Relaxed structures: InGa4AlSb6

In InGa4AlSb6, one Al atom in 4 was replaced by Ge or Sn. All runs used one cell of 48 atoms, in which the atoms and the lattice relaxed.

Ge substituting for Al in InGa4AlSb6 (Pm), 1 in 4, relaxed in r2SCAN:
48
Lattice="-7.65 -8.8096 -0.0134 -7.65 8.8096 -0.0134 7.631 0 -10.7252" pbc="T T T"
Ga -0.025 -4.389 -10.727
Ga -0.025 -0.015 -10.727
Ga 7.601 0.024 -10.723
Ga -0.049 4.381 -10.737
Sb -3.736 6.607 -8.152
Sb -3.731 -6.615 -8.146
Sb -0.101 -4.412 -8.073
Sb -3.731 -2.202 -8.14
Sb -7.762 0 -8.096
Sb -0.101 0.007 -8.073
Sb -3.731 2.21 -8.146
Sb -0.112 4.405 -8.083
In -5.128 -4.422 -7.162
Ga -1.261 -2.202 -7.166
In -5.128 0.017 -7.162
Ga -1.289 6.607 -7.163
Ga -1.287 -6.612 -7.149
In 2.535 -0.005 -7.13
Ga -1.287 2.207 -7.149
In -5.115 4.41 -7.143
Sb -8.921 -2.202 -4.501
Sb -1.282 -2.202 -4.485
Sb -8.932 2.194 -4.486
Sb -1.282 2.211 -4.473
Sb -5.103 -4.399 -4.349
Sb -5.103 -0.005 -4.349
Sb 2.532 0.004 -4.321
Sb -5.118 4.401 -4.334
Ga -2.534 -4.407 -3.608
Ga -10.196 -0.015 -3.63
Ga -2.534 0.002 -3.608
Ga -2.546 4.42 -3.617
Ga -6.407 -6.595 -3.539
Ga -6.401 -2.202 -3.54
Ga -6.407 2.191 -3.539
Ga -6.407 6.607 -3.547
Sb -10.161 -4.424 -0.958
Sb -10.161 0.019 -0.958
Sb -10.178 4.402 -0.962
Sb -6.403 -6.598 -0.867
Sb -6.387 -2.202 -0.867
Sb -2.529 0.003 -0.949
Sb -6.403 2.193 -0.867
Sb -6.433 6.607 -0.865
Ge -11.461 -2.202 -0.1
Al -3.801 -2.202 -0.079
Al -11.473 2.214 -0.081
Al -3.823 2.191 -0.068

Ge substituting for Al in InGa4AlSb6 (Pm), 1 in 4, relaxed in PBEsol:
48
Lattice="-7.6164 -8.7764 -0.0193 -7.6164 8.7764 -0.0193 7.5892 0 -10.6742" pbc="T T T"
Ga -0.037 -4.37 -10.681
Ga -0.037 -0.018 -10.681
Ga 7.564 0.025 -10.672
Ga -0.052 4.364 -10.691
Sb -3.72 -6.591 -8.113
Sb -3.721 -2.194 -8.106
Sb -7.734 -0.001 -8.067
Sb -3.72 2.203 -8.113
Sb -3.725 6.582 -8.12
Sb -0.108 -4.397 -8.038
Sb -0.108 0.009 -8.038
Sb -0.117 4.389 -8.048
Ga -1.286 -6.588 -7.115
In -5.112 -4.406 -7.137
Ga -1.257 -2.194 -7.134
In -5.112 0.018 -7.137
In 2.517 -0.006 -7.099
Ga -1.286 2.2 -7.115
In -5.1 4.394 -7.118
Ga -1.288 6.582 -7.133
Sb -8.882 -2.194 -4.489
Sb -1.279 -2.194 -4.465
Sb -8.896 2.184 -4.47
Sb -1.279 2.204 -4.451
Sb -5.082 -4.381 -4.336
Sb -5.082 -0.007 -4.336
Sb 2.515 0.005 -4.302
Sb -5.101 4.383 -4.321
Ga -2.524 -4.39 -3.597
Ga -10.156 -0.018 -3.625
Ga -2.524 0.002 -3.597
Ga -2.54 4.406 -3.606
Ga -6.383 -6.568 -3.532
Ga -6.376 -2.194 -3.532
Ga -6.383 2.18 -3.532
Ga -6.38 6.582 -3.539
Sb -10.12 -4.405 -0.963
Sb -10.12 0.016 -0.963
Sb -10.128 4.386 -0.968
Sb -6.38 -6.569 -0.87
Sb -6.362 -2.194 -0.869
Sb -2.512 0.003 -0.949
Sb -6.38 2.18 -0.87
Sb -6.401 6.582 -0.866
Ge -11.412 -2.194 -0.106
Al -3.784 -2.194 -0.085
Al -11.426 2.207 -0.092
Al -3.809 2.181 -0.073

Sn substituting for Al in InGa4AlSb6 (Pm), 1 in 4, relaxed in r2SCAN:
48
Lattice="-7.6662 -8.8361 -0.0107 -7.6662 8.8361 -0.0107 7.651 0 -10.7696" pbc="T T T"
Ga 0.014 -4.417 -10.771
Ga 0.014 -0.001 -10.771
Ga 7.589 0.035 -10.759
Ga -0.077 4.383 -10.77
Sb -3.737 -6.631 -8.178
Sb -3.737 2.213 -8.178
Sb -3.743 6.627 -8.181
Sb -0.095 -4.422 -8.113
Sb -7.781 -0.001 -8.123
Sb -0.095 0.004 -8.113
Sb -0.115 4.419 -8.112
Sb -3.744 -2.209 -8.026
Ga -1.283 -6.623 -7.187
In -5.154 -4.463 -7.155
Ga -1.237 -2.209 -7.171
In -5.154 0.045 -7.155
In 2.546 -0.004 -7.161
Ga -1.283 2.205 -7.187
In -5.12 4.422 -7.171
Ga -1.293 6.627 -7.187
Sb -8.937 -2.209 -4.516
Sb -1.284 -2.209 -4.496
Sb -8.942 2.216 -4.518
Sb -1.276 2.202 -4.508
Sb -5.125 4.414 -4.353
Sb -5.122 -4.424 -4.343
Sb -5.122 0.006 -4.343
Sb 2.541 0.004 -4.343
Ga -10.204 0.002 -3.678
Ga -2.538 4.416 -3.667
Ga -2.541 -4.421 -3.623
Ga -6.413 -2.209 -3.553
Ga -2.541 0.003 -3.623
Ga -6.423 6.627 -3.583
Ga -6.422 -6.626 -3.544
Ga -6.422 2.208 -3.544
Sb -10.12 -4.532 -1.008
Sb -2.553 -0.002 -0.955
Sb -10.12 0.113 -1.008
Sb -10.219 4.42 -0.966
Sb -6.408 -6.638 -0.867
Sb -6.398 -2.209 -0.875
Sb -6.408 2.22 -0.867
Sb -6.553 6.627 -0.905
Sn -11.483 -2.209 -0.083
Al -3.813 -2.209 -0.072
Al -11.497 2.235 -0.073
Al -3.83 2.184 -0.063

Sn substituting for Al in InGa4AlSb6 (Pm), 1 in 4, relaxed in PBEsol:
48
Lattice="-7.617 -8.8025 -0.0116 -7.617 8.8025 -0.0116 7.6005 0 -10.7422" pbc="T T T"
Ga 0.012 -4.397 -10.739
Ga 0.012 -0.005 -10.739
Ga 7.546 0.036 -10.725
Ga -0.071 4.366 -10.737
Sb -3.713 -6.607 -8.158
Sb -3.713 2.206 -8.158
Sb -3.721 6.602 -8.162
Sb -0.096 -4.407 -8.093
Sb -7.733 -0.002 -8.102
Sb -0.096 0.005 -8.093
Sb -0.116 4.403 -8.09
Sb -3.724 -2.201 -8.001
Ga -1.272 -6.599 -7.165
Ga -1.225 -2.201 -7.152
Ga -1.272 2.198 -7.165
In -5.087 4.405 -7.154
Ga -1.283 6.602 -7.166
In -5.121 -4.449 -7.137
In -5.121 0.048 -7.137
In 2.53 -0.004 -7.142
Sb -8.88 -2.201 -4.51
Sb -1.279 -2.201 -4.489
Sb -8.888 2.207 -4.51
Sb -1.271 2.194 -4.498
Sb -5.091 -4.406 -4.338
Sb -5.091 0.005 -4.338
Sb 2.521 0.006 -4.337
Sb -5.096 4.395 -4.348
Ga -10.14 -0.001 -3.67
Ga -2.523 4.402 -3.658
Ga -2.522 -4.404 -3.613
Ga -2.522 0.003 -3.613
Ga -6.38 6.602 -3.577
Ga -6.383 -6.599 -3.537
Ga -6.372 -2.201 -3.546
Ga -6.383 2.197 -3.537
Sb -10.057 -4.514 -1.011
Sb -2.531 -0.003 -0.956
Sb -10.057 0.112 -1.011
Sb -10.148 4.404 -0.968
Sb -6.373 -6.609 -0.871
Sb -6.36 -2.201 -0.879
Sb -6.373 2.207 -0.871
Sb -6.512 6.602 -0.909
Sn -11.408 -2.201 -0.075
Al -3.786 -2.201 -0.071
Al -11.425 2.228 -0.073
Al -3.808 2.174 -0.061
